Relaxed structures: La5Ru2

In La5Ru2, one Ru atom in 8 was replaced by Ir or Au. All runs used one cell of 28 atoms, in which the atoms and the lattice relaxed.

La5Ru2 (P-1), relaxed in r2SCAN:
{"group": "P-1", "cell": {"a": 6.857, "b": 7.3, "c": 9.109, "alpha": 86.75, "beta": 67.93, "gamma": 90.0}, "sites": [["La", "2i", 0.0741, 0.7499, 0.9999], ["La", "2i", 0.1434, 0.3302, 0.5706], ["La", "2i", 0.2863, 0.8304, 0.5706], ["La", "2i", 0.2914, 0.1052, 0.1859], ["La", "2i", 0.4773, 0.3949, 0.8139], ["Ru", "2i", 0.1129, 0.4147, 0.2209], ["Ru", "2i", 0.3336, 0.0853, 0.7796]]}

La5Ru2 (P-1), relaxed in PBEsol:
{"group": "P-1", "cell": {"a": 6.596, "b": 7.252, "c": 8.916, "alpha": 85.42, "beta": 68.3, "gamma": 89.99}, "sites": [["La", "2i", 0.0815, 0.2501, 0.0003], ["La", "2i", 0.1416, 0.8226, 0.5692], ["La", "2i", 0.2893, 0.3225, 0.5694], ["La", "2i", 0.2957, 0.5952, 0.1854], ["La", "2i", 0.4808, 0.9049, 0.8149], ["Ru", "2i", 0.1025, 0.9166, 0.2207], ["Ru", "2i", 0.3236, 0.5834, 0.7796]]}

Ir substituting for Ru in La5Ru2 (P-1), 1 in 8, relaxed in r2SCAN:
28
Lattice="8.4587 -3.4457 -0.0043 -0.4787 6.8601 7.3029 -0.4501 -6.8476 7.2948" pbc="T T T"
La 4.759 -2.966 1.245
La -0.108 0.505 1.828
La 3.517 0.452 2.374
La 1.386 -2.632 2.917
Ru 6.403 -4.948 3.041
Ir 1.635 1.445 4.213
La 6.598 -0.79 4.422
La 4.527 -3.916 4.887
La -0.343 -0.483 5.486
La 3.233 -0.476 6.067
La 1.171 -4.223 6.523
La 1.11 2.703 6.612
Ru 6.182 -8.744 6.652
Ru 6.202 -1.876 6.665
Ru 1.341 -1.528 7.917
Ru 1.346 5.298 7.935
La 6.401 -6.073 8.041
La 6.345 0.789 8.078
La 4.283 -2.941 8.524
La 7.868 -2.927 9.13
La 3 0.492 9.716
La 0.926 -2.643 10.167
Ru 5.912 -4.961 10.316
Ru 1.124 1.531 11.567
La 6.135 -0.793 11.719
La 4.053 -3.909 12.159
La 7.637 -3.945 12.764
La 2.777 -0.504 13.344

Ir substituting for Ru in La5Ru2 (P-1), 1 in 8, relaxed in PBEsol:
28
Lattice="8.3091 -3.3211 -0.1131 -0.5653 6.6093 7.2505 -0.5315 -6.5891 7.2346" pbc="T T T"
La 4.643 -2.841 1.215
La 8.17 -2.789 1.694
La 3.441 0.448 2.256
Ru 6.255 -4.703 2.939
La 1.32 -2.563 2.934
La 6.434 -0.739 4.23
Ir 1.547 1.357 4.169
La 4.371 -3.787 4.838
La -0.406 -0.515 5.443
La 3.119 -0.49 5.929
Ru 5.993 -8.485 6.522
La 1.058 -4.04 6.526
Ru 5.998 -1.886 6.539
La 1.009 2.618 6.601
La 6.201 -5.874 7.82
Ru 1.21 -1.393 7.82
Ru 1.223 5.194 7.842
La 6.141 0.727 7.854
La 4.082 -2.816 8.454
La 7.607 -2.765 8.95
La 2.842 0.492 9.541
La 0.766 -2.549 10.143
Ru 5.681 -4.713 10.169
Ru 0.956 1.407 11.445
La 5.888 -0.73 11.467
La 3.815 -3.773 12.055
La 7.343 -3.839 12.558
La 2.575 -0.488 13.141

Ir substituting for Ru in La5Ru2 (P-1), 1 in 8, relaxed in HSE06:
28
Lattice="8.5219 -3.4414 -0.0534 -0.5262 6.8476 7.3144 -0.4979 -6.8442 7.3146" pbc="T T T"
La 4.794 -2.94 1.262
La -0.122 0.484 1.834
La 3.506 0.474 2.337
La 1.39 -2.642 2.91
Ru 6.419 -4.957 2.956
Ir 1.644 1.442 4.219
La 6.603 -0.796 4.389
La 4.54 -3.937 4.913
La -0.373 -0.469 5.496
La 3.216 -0.498 6.022
La 1.147 -4.219 6.526
Ru 6.182 -8.711 6.582
Ru 6.2 -1.866 6.593
La 1.093 2.698 6.615
La 6.373 -6.064 8.029
Ru 1.326 -1.539 7.974
Ru 1.32 5.256 7.98
La 6.33 0.787 8.053
La 4.272 -2.924 8.555
La 7.876 -2.944 9.101
La 2.96 0.508 9.679
La 0.892 -2.642 10.173
Ru 5.877 -4.972 10.252
Ru 1.08 1.537 11.634
La 6.086 -0.804 11.712
La 4.017 -3.926 12.2
La 7.617 -3.934 12.74
La 2.704 -0.532 13.322

Au substituting for Ru in La5Ru2 (P-1), 1 in 8, relaxed in r2SCAN:
28
Lattice="8.5347 -3.4583 -0.0325 -0.5241 6.8462 7.3296 -0.4698 -6.8492 7.3366" pbc="T T T"
La 4.806 -3.038 1.227
La 8.351 -3.002 1.731
La 3.653 0.334 2.256
Ru 6.463 -4.927 3.039
La 1.358 -2.638 3.013
Au 1.599 1.449 4.141
La 6.605 -0.785 4.431
La 4.551 -3.919 4.915
La 8.124 -3.926 5.527
La 3.233 -0.513 6.123
Ru 6.22 -8.777 6.631
La 1.177 -4.28 6.581
Ru 6.186 -1.903 6.663
La 1.051 2.839 6.797
Ru 1.312 -1.476 7.914
La 6.483 -6.088 8.04
Ru 1.38 5.251 7.974
La 6.327 0.717 8.116
La 4.264 -2.99 8.562
La 7.873 -2.879 9.164
La 2.989 0.485 9.759
La 0.893 -2.543 10.163
Ru 5.975 -4.989 10.33
Ru 1.083 1.494 11.653
La 6.151 -0.798 11.775
La 4.107 -3.917 12.143
La 7.662 -3.989 12.77
La 2.766 -0.566 13.369

Au substituting for Ru in La5Ru2 (P-1), 1 in 8, relaxed in PBEsol:
28
Lattice="8.3638 -3.3067 -0.146 -0.5972 6.5809 7.2719 -0.5746 -6.5894 7.2813" pbc="T T T"
Ru 1.893 -1.337 0.598
La 4.665 -2.882 1.184
La 8.154 -2.816 1.594
La 3.541 0.362 2.15
Ru 6.332 -4.685 2.928
La 1.294 -2.571 3.001
Au 1.501 1.376 4.121
La 6.427 -0.724 4.222
La 4.386 -3.785 4.859
La 7.896 -3.833 5.357
La 3.118 -0.541 6.001
Ru 5.971 -8.502 6.516
Ru 5.962 -1.969 6.527
La 1.046 -4.087 6.588
La 0.932 2.704 6.783
La 6.233 -5.852 7.818
Ru 1.169 -1.357 7.827
La 6.108 0.657 7.867
La 4.041 -2.845 8.511
La 7.588 -2.699 8.97
La 2.824 0.507 9.574
Ru 5.72 -4.72 10.185
La 0.711 -2.416 10.155
La 5.876 -0.739 11.495
Ru 0.895 1.331 11.517
La 3.834 -3.79 12.065
La 7.336 -3.865 12.578
La 2.559 -0.529 13.145

Au substituting for Ru in La5Ru2 (P-1), 1 in 8, relaxed in HSE06:
28
Lattice="8.5913 -3.4597 -0.0763 -0.565 6.8492 7.3433 -0.5119 -6.8557 7.3531" pbc="T T T"
La 4.841 -3.025 1.247
La 8.393 -3.025 1.692
La 3.647 0.348 2.234
Ru 6.506 -4.954 2.963
La 1.353 -2.66 3.009
Au 1.588 1.459 4.13
La 6.614 -0.798 4.405
La 4.563 -3.94 4.942
La 8.161 -3.912 5.497
La 3.224 -0.532 6.083
Ru 6.213 -8.764 6.577
La 1.156 -4.284 6.577
Ru 6.149 -1.893 6.614
La 1.051 2.84 6.8
La 6.459 -6.086 8.039
Ru 1.298 -1.471 7.953
Ru 1.391 5.215 7.995
La 6.32 0.731 8.088
La 4.246 -2.981 8.584
La 7.87 -2.894 9.139
La 2.952 0.497 9.73
La 0.867 -2.538 10.157
Ru 5.964 -5.006 10.279
Ru 1.024 1.525 11.712
La 6.097 -0.804 11.778
La 4.082 -3.923 12.189
La 7.651 -3.979 12.739
La 2.703 -0.59 13.377
